Relaxed structures: Ba2SrCa

In Ba2SrCa, every Ca atom was replaced by Na, Mg or Sc. Each began in the structure of Ba2SrCa, and the atoms and the lattice relaxed within its symmetry.

Ba2SrCa (F-43m), relaxed in AM05+SOC (VASP):
{"group": "F-43m", "cell": {"a": 9.465}, "sites": [["Ba", "4a", 0, 0, 0], ["Ba", "4c", 0.25, 0.25, 0.25], ["Ca", "4d", 0.25, 0.25, 0.75], ["Sr", "4b", 0, 0, 0.5]]}

Ba2SrCa (F-43m), relaxed in rMS-RPBEl (VASP):
{"group": "F-43m", "cell": {"a": 9.814}, "sites": [["Ba", "4a", 0, 0, 0], ["Ba", "4c", 0.25, 0.25, 0.25], ["Ca", "4d", 0.25, 0.25, 0.75], ["Sr", "4b", 0, 0, 0.5]]}

Ba2SrCa (F-43m), relaxed in LAK (VASP):
{"group": "F-43m", "cell": {"a": 9.777}, "sites": [["Ba", "4a", 0, 0, 0], ["Ba", "4c", 0.25, 0.25, 0.25], ["Ca", "4d", 0.25, 0.25, 0.75], ["Sr", "4b", 0, 0, 0.5]]}

Ba2SrCa (F-43m), relaxed in HSE06 (our DFT code):
{"group": "F-43m", "cell": {"a": 9.718}, "sites": [["Ba", "4a", 0, 0, 0], ["Ba", "4c", 0.25, 0.25, 0.25], ["Ca", "4d", 0.25, 0.25, 0.75], ["Sr", "4b", 0, 0, 0.5]]}

Ba2SrCa (F-43m), relaxed in HISS+SOC (our DFT code):
{"group": "F-43m", "cell": {"a": 9.769}, "sites": [["Ba", "4a", 0, 0, 0], ["Ba", "4c", 0.25, 0.25, 0.25], ["Ca", "4d", 0.25, 0.25, 0.75], ["Sr", "4b", 0, 0, 0.5]]}

Ba2SrCa (F-43m), relaxed in rev-vdW-DF2 (CP2K):
{"group": "F-43m", "cell": {"a": 9.435}, "sites": [["Ba", "4a", 0, 0, 0], ["Ba", "4c", 0.25, 0.25, 0.25], ["Ca", "4d", 0.25, 0.25, 0.75], ["Sr", "4b", 0, 0, 0.5]]}

Ba2SrNa (F-43m), unstable to distortion according to a learned potential, relaxed in PBEsol (our DFT code):
{"group": "F-43m", "cell": {"a": 9.373}, "sites": [["Ba", "4a", 0, 0, 0], ["Ba", "4c", 0.25, 0.25, 0.25], ["Na", "4d", 0.25, 0.25, 0.75], ["Sr", "4b", 0, 0, 0.5]]}

Ba2SrNa (F-43m), unstable to distortion according to a learned potential, relaxed in AM05+SOC (VASP):
{"group": "F-43m", "cell": {"a": 9.507}, "sites": [["Ba", "4a", 0, 0, 0], ["Ba", "4c", 0.25, 0.25, 0.25], ["Na", "4d", 0.25, 0.25, 0.75], ["Sr", "4b", 0, 0, 0.5]]}

Ba2SrNa (F-43m), unstable to distortion according to a learned potential, relaxed in rMS-RPBEl (VASP):
{"group": "F-43m", "cell": {"a": 9.882}, "sites": [["Ba", "4a", 0, 0, 0], ["Ba", "4c", 0.25, 0.25, 0.25], ["Na", "4d", 0.25, 0.25, 0.75], ["Sr", "4b", 0, 0, 0.5]]}

Ba2SrNa (F-43m), unstable to distortion according to a learned potential, relaxed in LAK (VASP):
{"group": "F-43m", "cell": {"a": 9.763}, "sites": [["Ba", "4a", 0, 0, 0], ["Ba", "4c", 0.25, 0.25, 0.25], ["Na", "4d", 0.25, 0.25, 0.75], ["Sr", "4b", 0, 0, 0.5]]}

Ba2SrNa (F-43m), unstable to distortion according to a learned potential, relaxed in HSE06 (our DFT code):
{"group": "F-43m", "cell": {"a": 9.803}, "sites": [["Ba", "4a", 0, 0, 0], ["Ba", "4c", 0.25, 0.25, 0.25], ["Na", "4d", 0.25, 0.25, 0.75], ["Sr", "4b", 0, 0, 0.5]]}

Ba2SrNa (F-43m), unstable to distortion according to a learned potential, relaxed in HISS+SOC (our DFT code):
{"group": "F-43m", "cell": {"a": 9.855}, "sites": [["Ba", "4a", 0, 0, 0], ["Ba", "4c", 0.25, 0.25, 0.25], ["Na", "4d", 0.25, 0.25, 0.75], ["Sr", "4b", 0, 0, 0.5]]}

Ba2SrNa (F-43m), unstable to distortion according to a learned potential, relaxed in rev-vdW-DF2 (CP2K):
{"group": "F-43m", "cell": {"a": 9.47}, "sites": [["Ba", "4a", 0, 0, 0], ["Ba", "4c", 0.25, 0.25, 0.25], ["Na", "4d", 0.25, 0.25, 0.75], ["Sr", "4b", 0, 0, 0.5]]}

Ba2SrMg (F-43m), relaxed in PBEsol (our DFT code):
{"group": "F-43m", "cell": {"a": 8.875}, "sites": [["Ba", "4a", 0, 0, 0], ["Ba", "4c", 0.25, 0.25, 0.25], ["Mg", "4d", 0.25, 0.25, 0.75], ["Sr", "4b", 0, 0, 0.5]]}

Ba2SrMg (F-43m), relaxed in AM05+SOC (VASP):
{"group": "F-43m", "cell": {"a": 8.955}, "sites": [["Ba", "4a", 0, 0, 0], ["Ba", "4c", 0.25, 0.25, 0.25], ["Mg", "4d", 0.25, 0.25, 0.75], ["Sr", "4b", 0, 0, 0.5]]}

Ba2SrMg (F-43m), relaxed in rMS-RPBEl (VASP):
{"group": "F-43m", "cell": {"a": 9.254}, "sites": [["Ba", "4a", 0, 0, 0], ["Ba", "4c", 0.25, 0.25, 0.25], ["Mg", "4d", 0.25, 0.25, 0.75], ["Sr", "4b", 0, 0, 0.5]]}

Ba2SrMg (F-43m), relaxed in LAK (VASP):
{"group": "F-43m", "cell": {"a": 9.174}, "sites": [["Ba", "4a", 0, 0, 0], ["Ba", "4c", 0.25, 0.25, 0.25], ["Mg", "4d", 0.25, 0.25, 0.75], ["Sr", "4b", 0, 0, 0.5]]}

Ba2SrMg (F-43m), relaxed in HSE06 (our DFT code):
{"group": "F-43m", "cell": {"a": 9.191}, "sites": [["Ba", "4a", 0, 0, 0], ["Ba", "4c", 0.25, 0.25, 0.25], ["Mg", "4d", 0.25, 0.25, 0.75], ["Sr", "4b", 0, 0, 0.5]]}

Ba2SrMg (F-43m), relaxed in HISS+SOC (our DFT code):
{"group": "F-43m", "cell": {"a": 9.22}, "sites": [["Ba", "4a", 0, 0, 0], ["Ba", "4c", 0.25, 0.25, 0.25], ["Mg", "4d", 0.25, 0.25, 0.75], ["Sr", "4b", 0, 0, 0.5]]}

Ba2SrMg (F-43m), relaxed in rev-vdW-DF2 (CP2K):
{"group": "F-43m", "cell": {"a": 8.98}, "sites": [["Ba", "4a", 0, 0, 0], ["Ba", "4c", 0.25, 0.25, 0.25], ["Mg", "4d", 0.25, 0.25, 0.75], ["Sr", "4b", 0, 0, 0.5]]}

Ba2SrSc (F-43m), relaxed in PBEsol (our DFT code):
{"group": "F-43m", "cell": {"a": 8.852}, "sites": [["Ba", "4a", 0, 0, 0], ["Ba", "4c", 0.25, 0.25, 0.25], ["Sc", "4d", 0.25, 0.25, 0.75], ["Sr", "4b", 0, 0, 0.5]]}

Ba2SrSc (F-43m), relaxed in AM05+SOC (VASP):
{"group": "F-43m", "cell": {"a": 8.933}, "sites": [["Ba", "4a", 0, 0, 0], ["Ba", "4c", 0.25, 0.25, 0.25], ["Sc", "4d", 0.25, 0.25, 0.75], ["Sr", "4b", 0, 0, 0.5]]}

Ba2SrSc (F-43m), relaxed in rMS-RPBEl (VASP):
{"group": "F-43m", "cell": {"a": 9.243}, "sites": [["Ba", "4a", 0, 0, 0], ["Ba", "4c", 0.25, 0.25, 0.25], ["Sc", "4d", 0.25, 0.25, 0.75], ["Sr", "4b", 0, 0, 0.5]]}

Ba2SrSc (F-43m), relaxed in LAK (VASP):
{"group": "F-43m", "cell": {"a": 9.249}, "sites": [["Ba", "4a", 0, 0, 0], ["Ba", "4c", 0.25, 0.25, 0.25], ["Sc", "4d", 0.25, 0.25, 0.75], ["Sr", "4b", 0, 0, 0.5]]}

Ba2SrSc (F-43m), relaxed in HSE06 (our DFT code):
{"group": "F-43m", "cell": {"a": 9.175}, "sites": [["Ba", "4a", 0, 0, 0], ["Ba", "4c", 0.25, 0.25, 0.25], ["Sc", "4d", 0.25, 0.25, 0.75], ["Sr", "4b", 0, 0, 0.5]]}

Ba2SrSc (F-43m), relaxed in HISS+SOC (our DFT code):
{"group": "F-43m", "cell": {"a": 9.204}, "sites": [["Ba", "4a", 0, 0, 0], ["Ba", "4c", 0.25, 0.25, 0.25], ["Sc", "4d", 0.25, 0.25, 0.75], ["Sr", "4b", 0, 0, 0.5]]}

Ba2SrSc (F-43m), relaxed in rev-vdW-DF2 (CP2K):
{"group": "F-43m", "cell": {"a": 8.951}, "sites": [["Ba", "4a", 0, 0, 0], ["Ba", "4c", 0.25, 0.25, 0.25], ["Sc", "4d", 0.25, 0.25, 0.75], ["Sr", "4b", 0, 0, 0.5]]}

Ba2SrNa (F-43m), held on the lattice of Ba2SrCa, relaxed in r2SCAN (our DFT code):
{"group": "F-43m", "cell": {"a": 9.651}, "sites": [["Ba", "4a", 0, 0, 0], ["Ba", "4c", 0.25, 0.25, 0.25], ["Na", "4d", 0.25, 0.25, 0.75], ["Sr", "4b", 0, 0, 0.5]]}

Ba2SrNa (F-43m), held on the lattice of Ba2SrCa, relaxed in PBEsol (our DFT code):
{"group": "F-43m", "cell": {"a": 9.365}, "sites": [["Ba", "4a", 0, 0, 0], ["Ba", "4c", 0.25, 0.25, 0.25], ["Na", "4d", 0.25, 0.25, 0.75], ["Sr", "4b", 0, 0, 0.5]]}

Ba2SrNa (F-43m), held on the lattice of Ba2SrCa, relaxed in AM05+SOC (VASP):
{"group": "F-43m", "cell": {"a": 9.465}, "sites": [["Ba", "4a", 0, 0, 0], ["Ba", "4c", 0.25, 0.25, 0.25], ["Na", "4d", 0.25, 0.25, 0.75], ["Sr", "4b", 0, 0, 0.5]]}

Ba2SrNa (F-43m), held on the lattice of Ba2SrCa, relaxed in rMS-RPBEl (VASP):
{"group": "F-43m", "cell": {"a": 9.814}, "sites": [["Ba", "4a", 0, 0, 0], ["Ba", "4c", 0.25, 0.25, 0.25], ["Na", "4d", 0.25, 0.25, 0.75], ["Sr", "4b", 0, 0, 0.5]]}

Ba2SrNa (F-43m), held on the lattice of Ba2SrCa, relaxed in LAK (VASP):
{"group": "F-43m", "cell": {"a": 9.776}, "sites": [["Ba", "4a", 0, 0, 0], ["Ba", "4c", 0.25, 0.25, 0.25], ["Na", "4d", 0.25, 0.25, 0.75], ["Sr", "4b", 0, 0, 0.5]]}

Ba2SrNa (F-43m), held on the lattice of Ba2SrCa, relaxed in HSE06 (our DFT code):
{"group": "F-43m", "cell": {"a": 9.718}, "sites": [["Ba", "4a", 0, 0, 0], ["Ba", "4c", 0.25, 0.25, 0.25], ["Na", "4d", 0.25, 0.25, 0.75], ["Sr", "4b", 0, 0, 0.5]]}

Ba2SrNa (F-43m), held on the lattice of Ba2SrCa, relaxed in HISS+SOC (our DFT code):
{"group": "F-43m", "cell": {"a": 9.769}, "sites": [["Ba", "4a", 0, 0, 0], ["Ba", "4c", 0.25, 0.25, 0.25], ["Na", "4d", 0.25, 0.25, 0.75], ["Sr", "4b", 0, 0, 0.5]]}

Ba2SrNa (F-43m), held on the lattice of Ba2SrCa, relaxed in rev-vdW-DF2 (CP2K):
{"group": "F-43m", "cell": {"a": 9.435}, "sites": [["Ba", "4a", 0, 0, 0], ["Ba", "4c", 0.25, 0.25, 0.25], ["Na", "4d", 0.25, 0.25, 0.75], ["Sr", "4b", 0, 0, 0.5]]}
